Monoclinic Cs2Cd2BrCl5 from first principles

This crystal was derived from CsPbBr3 (Cmcm) by replacing 83.3% of the Br by Cl in an ordered pattern, then replacing Pb by Cd.

How was it computed?
Structure relaxed by r2SCAN in our DFT code. Also run on that structure: G0W0@HSE06 (VASP). Relaxed separately: PBEsol (our DFT code).

Computing times, on virtual CPUs of a shared AMD EPYC server
Method | k-points | One run
r2SCAN (our DFT code) | 6×6×3 | 1.8 min on 1 CPU
PBEsol (our DFT code) | 6×6×3 | 69 s on 1 CPU
r2SCAN+rVV10 (our DFT code) | 6×6×3 | 61 s on 1 CPU
HSE06 (our DFT code) | 4×4×1 | 84 s on 1 CPU
r2SCANh+SOC (our DFT code) | 4×4×1 | 3.5 min on 4 CPUs
G0W0@HSE06 (VASP) | 3×3×1 | not given
evGW0@r2SCAN (VASP) | 3×3×1 | not given
G0W0+BSE (VASP) | 6×6×2 | not given
One run is the wall time to compute the 10-atom cell from scratch, at fixed geometry with those k-points, plus any analysis of its bands, orbitals and charges, which differs between methods. The time of a method with +BSE in its name includes its semilocal bands and screening, but not the run whose gap it borrows.

The G0W0@HSE06 gap is rough, as its basis and k-mesh aren't fully converged. The formation energy's elemental references include the Br2 molecule.

Where are the atoms?
The crystal is monoclinic (Cm). Its primitive cell in fractional coordinates:
a, b, c = 7.501, 7.501, 10.315 Å; α, β, γ = 90.29°, 89.71°, 148.74°
Cl 0.0448 0.9552 0.2473
Cl 0.9525 0.0475 0.7519
Cl 0.3771 0.6229 0.4605
Cl 0.3814 0.6186 0.0411
Cl 0.6198 0.3802 0.9592
Br 0.6235 0.3765 0.541
Cs 0.7474 0.2526 0.2437
Cs 0.2577 0.7423 0.758
Cd 0.0006 0.9994 0.9994
Cd 0.9952 0.0048 0.498

What is known of its stability?
At 0 K, r2SCAN finds no imaginary vibration at the zone centre.

What does the calculation predict?
Property | r2SCAN | G0W0@HSE06 | PBEsol
Band gap (eV) | 3.67 | 5.71 | 3.05
Formation energy (eV/atom) | −1.726 | n/a | −1.496
Volume per atom (Å³) | 30.11 | n/a | 29.03
Mean static permittivity | 7.7 | n/a | 8.3
Bulk modulus (GPa) | n/a | n/a | 26

In r2SCAN the valence edge is mainly Cl p and Br p. The self-consistent evGW0@r2SCAN in the program VASP gives a band gap of 5.65 eV. TASK in the program GPAW has no result, as it didn't converge within the allowed steps. Excitons were added by the Bethe-Salpeter equation (G0W0+BSE, in VASP), on r2SCAN bands moved rigidly to the gap of G0W0@HSE06. In tests, such excitons' binding energies lay 10 to 90% above those of published calculations. The ions are held still. In a polar crystal their screening weakens the real binding, at times severalfold if it is well under 1 eV. The equation's k-mesh and limited bands can put its refractive index 5% off, or 10% near the absorption edge. Too narrow a borrowed gap puts the excitons too low by as much, and an index too high. In G0W0+BSE, the lowest direct exciton's binding energy is 0.81 eV, the lowest bright exciton's energy is 4.89 eV and the mean refractive index at 589 nm is 1.80. The binding energy counts from the smallest direct gap, and that exciton is bright.